Relaxed structures: IrMoO5

In IrMoO5, every Ir atom was replaced by Nb, Ta or W. Each began in the structure of IrMoO5, and the atoms and the lattice relaxed within its symmetry.

IrMoO5 (Pmma), unstable to distortion according to a learned potential, relaxed in r2SCAN:
{"group": "Pmma", "cell": {"a": 6.887, "b": 3.746, "c": 6.188}, "sites": [["Ir", "2b", 0, 0.5, 0], ["Mo", "2f", 0.25, 0.5, 0.5377], ["O", "2a", 0, 0, 0], ["O", "2e", 0.25, 0, 0.5487], ["O", "2f", 0.25, 0.5, 0.8546], ["O", "4j", 0.0497, 0.5, 0.32]]}

IrMoO5 (Pmma), unstable to distortion according to a learned potential, relaxed in PBEsol:
{"group": "Pmma", "cell": {"a": 6.855, "b": 3.738, "c": 6.183}, "sites": [["Ir", "2b", 0, 0.5, 0], ["Mo", "2f", 0.25, 0.5, 0.5406], ["O", "2a", 0, 0, 0], ["O", "2e", 0.25, 0, 0.5462], ["O", "2f", 0.25, 0.5, 0.8567], ["O", "4j", 0.0449, 0.5, 0.3206]]}

NbMoO5 (Pmma), unstable to distortion according to a learned potential, relaxed in PBEsol:
{"group": "Pmma", "cell": {"a": 7.431, "b": 3.809, "c": 6.062}, "sites": [["Mo", "2f", 0.25, 0.5, 0.5307], ["Nb", "2b", 0, 0.5, 0], ["O", "2a", 0, 0, 0], ["O", "2e", 0.25, 0, 0.5527], ["O", "2f", 0.25, 0.5, 0.8665], ["O", "4j", 0.0764, 0.5, 0.3134]]}

TaMoO5 (Pmma), unstable to distortion according to a learned potential, relaxed in PBEsol:
{"group": "Pmma", "cell": {"a": 7.4, "b": 3.813, "c": 6.076}, "sites": [["Mo", "2f", 0.25, 0.5, 0.5313], ["O", "2a", 0, 0, 0], ["O", "2e", 0.25, 0, 0.5525], ["O", "2f", 0.25, 0.5, 0.8695], ["O", "4j", 0.0747, 0.5, 0.3128], ["Ta", "2b", 0, 0.5, 0]]}

WMoO5 (Pmma), unstable to distortion according to a learned potential, relaxed in r2SCAN:
{"group": "Pmma", "cell": {"a": 7.358, "b": 3.775, "c": 6.048}, "sites": [["Mo", "2f", 0.25, 0.5, 0.5293], ["O", "2a", 0, 0, 0], ["O", "2e", 0.25, 0, 0.5495], ["O", "2f", 0.25, 0.5, 0.8818], ["O", "4j", 0.0736, 0.5, 0.3047], ["W", "2b", 0, 0.5, 0]]}

WMoO5 (Pmma), unstable to distortion according to a learned potential, relaxed in PBEsol:
{"group": "Pmma", "cell": {"a": 7.358, "b": 3.773, "c": 6.021}, "sites": [["Mo", "2f", 0.25, 0.5, 0.5312], ["O", "2a", 0, 0, 0], ["O", "2e", 0.25, 0, 0.5508], ["O", "2f", 0.25, 0.5, 0.881], ["O", "4j", 0.0746, 0.5, 0.3059], ["W", "2b", 0, 0.5, 0]]}

NbMoO5 (Pmma), held on the lattice of IrMoO5, relaxed in r2SCAN:
{"group": "Pmma", "cell": {"a": 6.887, "b": 3.746, "c": 6.188}, "sites": [["Mo", "2f", 0.25, 0.5, 0.536], ["Nb", "2b", 0, 0.5, 0], ["O", "2a", 0, 0, 0], ["O", "2e", 0.25, 0, 0.5563], ["O", "2f", 0.25, 0.5, 0.8596], ["O", "4j", 0.0656, 0.5, 0.3159]]}

NbMoO5 (Pmma), held on the lattice of IrMoO5, relaxed in PBEsol:
{"group": "Pmma", "cell": {"a": 6.855, "b": 3.738, "c": 6.183}, "sites": [["Mo", "2f", 0.25, 0.5, 0.5373], ["Nb", "2b", 0, 0.5, 0], ["O", "2a", 0, 0, 0], ["O", "2e", 0.25, 0, 0.5563], ["O", "2f", 0.25, 0.5, 0.8585], ["O", "4j", 0.065, 0.5, 0.3165]]}
